Relaxed structures: InAl2N3

In InAl2N3, every In atom was replaced by Sc or Ga. Each began in the structure of InAl2N3, and the atoms and the lattice relaxed within its symmetry.

ScAl2N3 (Cmc21), relaxed in PBE (VASP):
{"group": "Cmc2_1", "cell": {"a": 9.88, "b": 5.682, "c": 5.021}, "sites": [["Al", "8b", 0.1713, 0.1644, 0.0113], ["N", "4a", 0, 0.3085, 0.0954], ["N", "8b", 0.1813, 0.1512, 0.6329], ["Sc", "4a", 0, 0.3221, 0.5282]]}

GaAl2N3 (Cmc21), relaxed in PBE (VASP):
{"group": "Cmc2_1", "cell": {"a": 9.47, "b": 5.465, "c": 5.102}, "sites": [["Al", "8b", 0.1679, 0.1657, 0.0084], ["Ga", "4a", 0, 0.3308, 0.5079], ["N", "4a", 0, 0.3243, 0.1199], ["N", "8b", 0.1714, 0.1619, 0.6338]]}

GaAl2N3 (Cmc21), relaxed in LDA (Quantum ESPRESSO):
{"group": "Cmc2_1", "cell": {"a": 9.332, "b": 5.386, "c": 5.028}, "sites": [["Al", "8b", 0.1677, 0.1659, 0.0084], ["Ga", "4a", 0, 0.3312, 0.5077], ["N", "4a", 0, 0.3261, 0.1214], ["N", "8b", 0.1704, 0.1627, 0.633]]}

GaAl2N3 (Cmc21), held on the lattice of InAl2N3, relaxed in PBE (VASP):
{"group": "Cmc2_1", "cell": {"a": 9.833, "b": 5.655, "c": 5.248}, "sites": [["Al", "8b", 0.1679, 0.1657, 0.0086], ["Ga", "4a", 0, 0.3309, 0.5083], ["N", "4a", 0, 0.3234, 0.1196], ["N", "8b", 0.1717, 0.1618, 0.6335]]}
